Crystal record: TiPdAgAl (F-43m)

This crystal was modelled from TiPdAgGa (F-43m; itself made from TiPdZn2 by substitution) by replacing Ga by Al.

Structure relaxed by PBEsol in the program VASP. Relaxed separately: the machine-learned potential PET-MAD-S 1.6.

Computing times, on virtual CPUs of a shared server
Method | k-points | One run
PBEsol (VASP) | 11×11×11 | 35 s on 1 CPU
SCAN (VASP) | 11×11×11 | 2 min on 1 CPU
PET-MAD-S 1.6 | n/a | under 1 s on 1 CPU
One run is the wall time to compute the 4-atom cell from scratch, at fixed geometry with those k-points, plus any analysis of its bands, orbitals and charges, which differs between methods.

A machine-learned potential finds that this structure, once disturbed, distorts and gains at least 48 meV per atom. The density of states is a broadened average over interpolated bands, and can be 20% or more from the value at the Fermi level itself. The Fermi velocity is from interpolated bands, which at times puts it 10 to 20% too low.

Cubic, F-43m (No. 216), with a = 6.255 Å
Ti 4a (0, 0, 0)
Al 4d (1/4, 1/4, 3/4)
Pd 4b (0, 0, 1/2)
Ag 4c (1/4, 1/4, 1/4)

Method | Formation energy (eV/atom) | Volume per atom (Å³) | Density of states at E_F (states/eV per atom) | Mean Fermi velocity (10⁵ m/s)
PBEsol | −0.337 | 15.29 | 0.54 | 2.4
PET-MAD-S 1.6 | −0.281 | 15.70 | n/a | n/a

It has no band gap in PBEsol, and the states at the Fermi level are mainly Ti d and Pd d.

At 0 K, PET-MAD-S 1.6 finds almost no stiffness against one strain.